Crystal record: Ag3Sb2 (Ibam)

Ag3Sb2 was derived from Pd3Sb2 (Ibam) by replacing Pd by Ag.

How was it computed?
The geometry is from r2SCAN (our DFT code, 500 eV cutoff) under symmetry constraints. Values from PBEsol (our DFT code) and the machine-learned potential MACE-MPA-0 follow a separate relaxation.

Computing times, on virtual CPUs of a shared AMD EPYC server
Method | k-points | One run
r2SCAN (our DFT code) | 7×7×7 | 2.3 min on 1 CPU
r2SCAN (VASP) | 7×7×7 | not given
PBEsol (our DFT code) | 7×7×7 | 59 s on 1 CPU
r2SCAN (our DFT code, second run) | 7×7×7 | 51 s on 2 CPUs
HSEsol (our DFT code) | 7×7×7 | 72 s on 16 CPUs
HSE06 (our DFT code) | 7×7×7 | 97 s on 16 CPUs
MACE-MPA-0 | n/a | under 1 s on 1 CPU
One run is the wall time to compute the 10-atom cell from scratch, at fixed geometry with those k-points, plus any analysis of its bands, orbitals and charges, which differs between methods.

A machine-learned potential finds that this structure, once disturbed, distorts and gains at least 8 meV per atom. The density of states is a broadened average over interpolated bands, and can be 20% or more from the value at the Fermi level itself.

What does the calculation predict?
Formation energy (eV/atom): r2SCAN gives 0.129, PBEsol gives 0.091, MACE-MPA-0 gives 0.101
Volume per atom (Å³): r2SCAN gives 22.62, PBEsol gives 21.30, MACE-MPA-0 gives 23.72
Density of states at E_F (states/eV per atom): r2SCAN gives 0.41, PBEsol gives 0.42
Highest phonon at Γ (cm⁻¹): PBEsol gives 181, MACE-MPA-0 gives 146

It has no band gap in r2SCAN. It has none in HSEsol or HSE06 either.

What is known of its stability?
At 0 K, PBEsol finds almost no stiffness against one strain. In r2SCAN it is unstable against its elements.

Where are the atoms?
The crystal is orthorhombic (Ibam). Its primitive cell in extended XYZ format, in Å:
10
Lattice="-3.3867 5.7171 2.9212 3.3867 -5.7171 2.9212 3.3867 5.7171 -2.9212" pbc="T T T"
Ag 0 0 4.382
Ag 0 0 1.461
Ag 1.223 4.448 2.921
Ag 2.164 1.269 0
Ag 1.223 6.986 0
Ag 2.164 -1.269 2.921
Sb 1.849 1.677 2.921
Sb 1.538 4.04 0
Sb -1.538 4.04 2.921
Sb 4.924 1.677 0